Relaxed structures: GaAl6P7

Biaxial strain was applied to GaAl6P7 in the (010) plane. Positive strain is tensile. Indices refer to the conventional cell of the ordered crystal (Cm). On the cubic axes of the simpler crystal in which Al and Ga aren't told apart, (010) is of the type {110}. The atoms and the rest of the lattice relaxed, so that the only stress is the imposed one.

GaAl6P7 (Cm), -1% biaxial strain in the (010) plane, relaxed in r2SCAN (our DFT code):
{"group": "Cm", "cell": {"a": 16.702, "b": 3.897, "c": 9.385, "beta": 111.99}, "sites": [["Al", "2a", 0.0002, 0, 0], ["Al", "2a", 0.072, 0.5, 0.7143], ["Al", "2a", 0.1434, 0, 0.4285], ["Al", "2a", 0.2145, 0.5, 0.1421], ["Al", "2a", 0.3575, 0.5, 0.5714], ["Al", "2a", 0.4288, 0, 0.2855], ["Ga", "2a", 0.2861, 0, 0.8569], ["P", "2a", 0.0708, 0.5, 0.9643], ["P", "2a", 0.1426, 0, 0.6788], ["P", "2a", 0.214, 0.5, 0.3928], ["P", "2a", 0.2853, 0, 0.1071], ["P", "2a", 0.3568, 0.5, 0.8217], ["P", "2a", 0.4283, 0, 0.5362], ["P", "2a", 0.4996, 0.5, 0.2505]]}

GaAl6P7 (Cm), -1% biaxial strain in the (010) plane, relaxed in PBEsol (VASP):
{"group": "Cm", "cell": {"a": 16.672, "b": 3.894, "c": 9.373, "beta": 111.97}, "sites": [["Al", "2a", 0.0002, 0, 0], ["Al", "2a", 0.0721, 0.5, 0.7143], ["Al", "2a", 0.1435, 0, 0.4285], ["Al", "2a", 0.2146, 0.5, 0.1419], ["Al", "2a", 0.3575, 0.5, 0.5716], ["Al", "2a", 0.4288, 0, 0.2854], ["Ga", "2a", 0.2861, 0, 0.8568], ["P", "2a", 0.0707, 0.5, 0.9643], ["P", "2a", 0.1428, 0, 0.679], ["P", "2a", 0.214, 0.5, 0.3928], ["P", "2a", 0.2852, 0, 0.1066], ["P", "2a", 0.3566, 0.5, 0.8218], ["P", "2a", 0.4282, 0, 0.5362], ["P", "2a", 0.4996, 0.5, 0.2507]]}

GaAl6P7 (Cm), -2% biaxial strain in the (010) plane, relaxed in r2SCAN (our DFT code):
{"group": "Cm", "cell": {"a": 16.533, "b": 3.924, "c": 9.291, "beta": 111.99}, "sites": [["Al", "2a", 0.0006, 0, 0.9998], ["Al", "2a", 0.0724, 0.5, 0.7141], ["Al", "2a", 0.1438, 0, 0.4282], ["Al", "2a", 0.2149, 0.5, 0.1419], ["Al", "2a", 0.3579, 0.5, 0.5712], ["Al", "2a", 0.4292, 0, 0.2853], ["Ga", "2a", 0.2865, 0, 0.8567], ["P", "2a", 0.0704, 0.5, 0.9645], ["P", "2a", 0.1422, 0, 0.679], ["P", "2a", 0.2136, 0.5, 0.393], ["P", "2a", 0.2849, 0, 0.1073], ["P", "2a", 0.3564, 0.5, 0.8219], ["P", "2a", 0.4278, 0, 0.5364], ["P", "2a", 0.4992, 0.5, 0.2507]]}

GaAl6P7 (Cm), -2% biaxial strain in the (010) plane, relaxed in PBEsol (VASP):
{"group": "Cm", "cell": {"a": 16.504, "b": 3.922, "c": 9.278, "beta": 111.97}, "sites": [["Al", "2a", 0.0006, 0, 0.9998], ["Al", "2a", 0.0725, 0.5, 0.714], ["Al", "2a", 0.1439, 0, 0.4282], ["Al", "2a", 0.215, 0.5, 0.1418], ["Al", "2a", 0.358, 0.5, 0.5714], ["Al", "2a", 0.4292, 0, 0.2852], ["Ga", "2a", 0.2866, 0, 0.8567], ["P", "2a", 0.0703, 0.5, 0.9645], ["P", "2a", 0.1424, 0, 0.6792], ["P", "2a", 0.2136, 0.5, 0.393], ["P", "2a", 0.2848, 0, 0.1069], ["P", "2a", 0.3562, 0.5, 0.822], ["P", "2a", 0.4278, 0, 0.5365], ["P", "2a", 0.4992, 0.5, 0.2509]]}

GaAl6P7 (Cm), -3% biaxial strain in the (010) plane, relaxed in r2SCAN (our DFT code):
{"group": "Cm", "cell": {"a": 16.364, "b": 3.952, "c": 9.196, "beta": 111.99}, "sites": [["Al", "2a", 0.0011, 0, 0.9996], ["Al", "2a", 0.0728, 0.5, 0.7138], ["Al", "2a", 0.1442, 0, 0.428], ["Al", "2a", 0.2154, 0.5, 0.1417], ["Al", "2a", 0.3583, 0.5, 0.5709], ["Al", "2a", 0.4297, 0, 0.2851], ["Ga", "2a", 0.2869, 0, 0.8565], ["P", "2a", 0.07, 0.5, 0.9647], ["P", "2a", 0.1418, 0, 0.6792], ["P", "2a", 0.2131, 0.5, 0.3933], ["P", "2a", 0.2844, 0, 0.1076], ["P", "2a", 0.3561, 0.5, 0.8221], ["P", "2a", 0.4274, 0, 0.5366], ["P", "2a", 0.4987, 0.5, 0.2509]]}

GaAl6P7 (Cm), -3% biaxial strain in the (010) plane, relaxed in PBEsol (VASP):
{"group": "Cm", "cell": {"a": 16.336, "b": 3.952, "c": 9.183, "beta": 111.97}, "sites": [["Al", "2a", 0.0012, 0, 0.9996], ["Al", "2a", 0.073, 0.5, 0.7137], ["Al", "2a", 0.1444, 0, 0.4279], ["Al", "2a", 0.2155, 0.5, 0.1416], ["Al", "2a", 0.3585, 0.5, 0.5711], ["Al", "2a", 0.4297, 0, 0.285], ["Ga", "2a", 0.2871, 0, 0.8565], ["P", "2a", 0.0698, 0.5, 0.9647], ["P", "2a", 0.1419, 0, 0.6794], ["P", "2a", 0.2131, 0.5, 0.3933], ["P", "2a", 0.2843, 0, 0.1072], ["P", "2a", 0.3558, 0.5, 0.8223], ["P", "2a", 0.4273, 0, 0.5367], ["P", "2a", 0.4986, 0.5, 0.2511]]}

GaAl6P7 (Cm), -3% biaxial strain in the (010) plane, other dimensions held, relaxed in r2SCAN (our DFT code):
{"group": "Cm", "cell": {"a": 16.364, "b": 3.873, "c": 9.196, "beta": 111.99}, "sites": [["Al", "2a", 0.0006, 0, 0.9999], ["Al", "2a", 0.0724, 0.5, 0.7141], ["Al", "2a", 0.1438, 0, 0.4282], ["Al", "2a", 0.2149, 0.5, 0.1419], ["Al", "2a", 0.3579, 0.5, 0.5712], ["Al", "2a", 0.4292, 0, 0.2853], ["Ga", "2a", 0.2865, 0, 0.8567], ["P", "2a", 0.0704, 0.5, 0.9645], ["P", "2a", 0.1423, 0, 0.679], ["P", "2a", 0.2136, 0.5, 0.393], ["P", "2a", 0.2849, 0, 0.1072], ["P", "2a", 0.3564, 0.5, 0.8219], ["P", "2a", 0.4279, 0, 0.5364], ["P", "2a", 0.4992, 0.5, 0.2508]]}

GaAl6P7 (Cm), -3% biaxial strain in the (010) plane, other dimensions held, relaxed in PBEsol (VASP):
{"group": "Cm", "cell": {"a": 16.336, "b": 3.868, "c": 9.183, "beta": 111.97}, "sites": [["Al", "2a", 0.0006, 0, 0.9998], ["Al", "2a", 0.0725, 0.5, 0.714], ["Al", "2a", 0.1439, 0, 0.4282], ["Al", "2a", 0.2149, 0.5, 0.1417], ["Al", "2a", 0.358, 0.5, 0.5714], ["Al", "2a", 0.4291, 0, 0.2852], ["Ga", "2a", 0.2866, 0, 0.8567], ["P", "2a", 0.0703, 0.5, 0.9644], ["P", "2a", 0.1425, 0, 0.6793], ["P", "2a", 0.2136, 0.5, 0.393], ["P", "2a", 0.2848, 0, 0.1068], ["P", "2a", 0.3562, 0.5, 0.8221], ["P", "2a", 0.4278, 0, 0.5365], ["P", "2a", 0.4992, 0.5, 0.2509]]}
